Relaxed structures: Au3In4Sn2

A uniaxial stress strained Au3In4Sn2 along [0001]. Positive strain is tensile. Indices refer to the conventional cell of the ordered crystal (P-3m1). On the cubic axes of the simpler crystal in which In and Sn aren't told apart, [0001] is of the type <111>. The atoms and the rest of the lattice relaxed, so that the only stress is the imposed one.

Au3In4Sn2 (P-3m1), relaxed in r2SCAN (VASP):
{"group": "P-3m1", "cell": {"a": 4.654, "c": 11.615}, "sites": [["Au", "1a", 0, 0, 0], ["Au", "2d", "1/3", "2/3", 0.6634], ["In", "2c", 0, 0, 0.2543], ["In", "2d", "1/3", "2/3", 0.4185], ["Sn", "2d", "1/3", "2/3", 0.9107]]}

Au3In4Sn2 (P-3m1), +0.75% uniaxial strain along [0001], relaxed in r2SCAN (VASP):
{"group": "P-3m1", "cell": {"a": 4.641, "c": 11.704}, "sites": [["Au", "1a", 0, 0, 0], ["Au", "2d", "1/3", "2/3", 0.6633], ["In", "2c", 0, 0, 0.254], ["In", "2d", "1/3", "2/3", 0.4192], ["Sn", "2d", "1/3", "2/3", 0.9099]]}

Au3In4Sn2 (P-3m1), +0.75% uniaxial strain along [0001], relaxed in PBEsol (VASP):
{"group": "P-3m1", "cell": {"a": 4.619, "c": 11.592}, "sites": [["Au", "1a", 0, 0, 0], ["Au", "2d", "1/3", "2/3", 0.6637], ["In", "2c", 0, 0, 0.2542], ["In", "2d", "1/3", "2/3", 0.4189], ["Sn", "2d", "1/3", "2/3", 0.9108]]}

Au3In4Sn2 (P-3m1), +1.5% uniaxial strain along [0001], relaxed in r2SCAN (VASP):
{"group": "P-3m1", "cell": {"a": 4.629, "c": 11.792}, "sites": [["Au", "1a", 0, 0, 0], ["Au", "2d", "1/3", "2/3", 0.6633], ["In", "2c", 0, 0, 0.2536], ["In", "2d", "1/3", "2/3", 0.4199], ["Sn", "2d", "1/3", "2/3", 0.9092]]}

Au3In4Sn2 (P-3m1), +1.5% uniaxial strain along [0001], relaxed in PBEsol (VASP):
{"group": "P-3m1", "cell": {"a": 4.606, "c": 11.678}, "sites": [["Au", "1a", 0, 0, 0], ["Au", "2d", "1/3", "2/3", 0.6636], ["In", "2c", 0, 0, 0.2537], ["In", "2d", "1/3", "2/3", 0.4195], ["Sn", "2d", "1/3", "2/3", 0.9099]]}

Au3In4Sn2 (P-3m1), +2.25% uniaxial strain along [0001], relaxed in r2SCAN (VASP):
{"group": "P-3m1", "cell": {"a": 4.617, "c": 11.879}, "sites": [["Au", "1a", 0, 0, 0], ["Au", "2d", "1/3", "2/3", 0.6633], ["In", "2c", 0, 0, 0.2528], ["In", "2d", "1/3", "2/3", 0.4205], ["Sn", "2d", "1/3", "2/3", 0.9084]]}

Au3In4Sn2 (P-3m1), +2.25% uniaxial strain along [0001], relaxed in PBEsol (VASP):
{"group": "P-3m1", "cell": {"a": 4.593, "c": 11.764}, "sites": [["Au", "1a", 0, 0, 0], ["Au", "2d", "1/3", "2/3", 0.6636], ["In", "2c", 0, 0, 0.253], ["In", "2d", "1/3", "2/3", 0.4202], ["Sn", "2d", "1/3", "2/3", 0.9091]]}

Au3In4Sn2 (P-3m1), +2.25% uniaxial strain along [0001], other dimensions held, relaxed in r2SCAN (VASP):
{"group": "P-3m1", "cell": {"a": 4.653, "c": 11.879}, "sites": [["Au", "1a", 0, 0, 0], ["Au", "2d", "1/3", "2/3", 0.6631], ["In", "2c", 0, 0, 0.2537], ["In", "2d", "1/3", "2/3", 0.4198], ["Sn", "2d", "1/3", "2/3", 0.9093]]}

Au3In4Sn2 (P-3m1), +2.25% uniaxial strain along [0001], other dimensions held, relaxed in PBEsol (VASP):
{"group": "P-3m1", "cell": {"a": 4.633, "c": 11.764}, "sites": [["Au", "1a", 0, 0, 0], ["Au", "2d", "1/3", "2/3", 0.6636], ["In", "2c", 0, 0, 0.2539], ["In", "2d", "1/3", "2/3", 0.4194], ["Sn", "2d", "1/3", "2/3", 0.9102]]}
